Relaxed structures: BaIn4As2

In BaIn4As2, every Ba atom was replaced by Ca or Sr. Each began in the structure of BaIn4As2, and the atoms and the lattice relaxed within its symmetry.

CaIn4As2 (C2/m), unstable to distortion according to a learned potential, relaxed in PBEsol (VASP):
{"group": "C2/m", "cell": {"a": 11.694, "b": 3.88, "c": 8.637, "beta": 117.98}, "sites": [["As", "4i", 0.174, 0.5, 0.2638], ["Ca", "2a", 0, 0, 0], ["In", "4i", 0.0935, 0, 0.4309], ["In", "4i", 0.1677, 0.5, 0.8202]]}

SrIn4As2 (C2/m), unstable to distortion according to a learned potential, relaxed in PBEsol (VASP):
{"group": "C2/m", "cell": {"a": 11.711, "b": 3.922, "c": 8.826, "beta": 116.02}, "sites": [["As", "4i", 0.1868, 0.5, 0.2705], ["In", "4i", 0.096, 0, 0.4302], ["In", "4i", 0.1574, 0.5, 0.7981], ["Sr", "2a", 0, 0, 0]]}

SrIn4As2 (C2/m), held on the lattice of BaIn4As2, relaxed in r2SCAN (VASP):
{"group": "C2/m", "cell": {"a": 11.852, "b": 4.033, "c": 9.206, "beta": 114.48}, "sites": [["As", "4i", 0.1944, 0.5, 0.2713], ["In", "4i", 0.1002, 0, 0.429], ["In", "4i", 0.1511, 0.5, 0.7819], ["Sr", "2a", 0, 0, 0]]}

SrIn4As2 (C2/m), held on the lattice of BaIn4As2, relaxed in PBEsol (VASP):
{"group": "C2/m", "cell": {"a": 11.628, "b": 4.009, "c": 8.986, "beta": 113.65}, "sites": [["As", "4i", 0.1894, 0.5, 0.2688], ["In", "4i", 0.1004, 0, 0.4327], ["In", "4i", 0.1509, 0.5, 0.7871], ["Sr", "2a", 0, 0, 0]]}
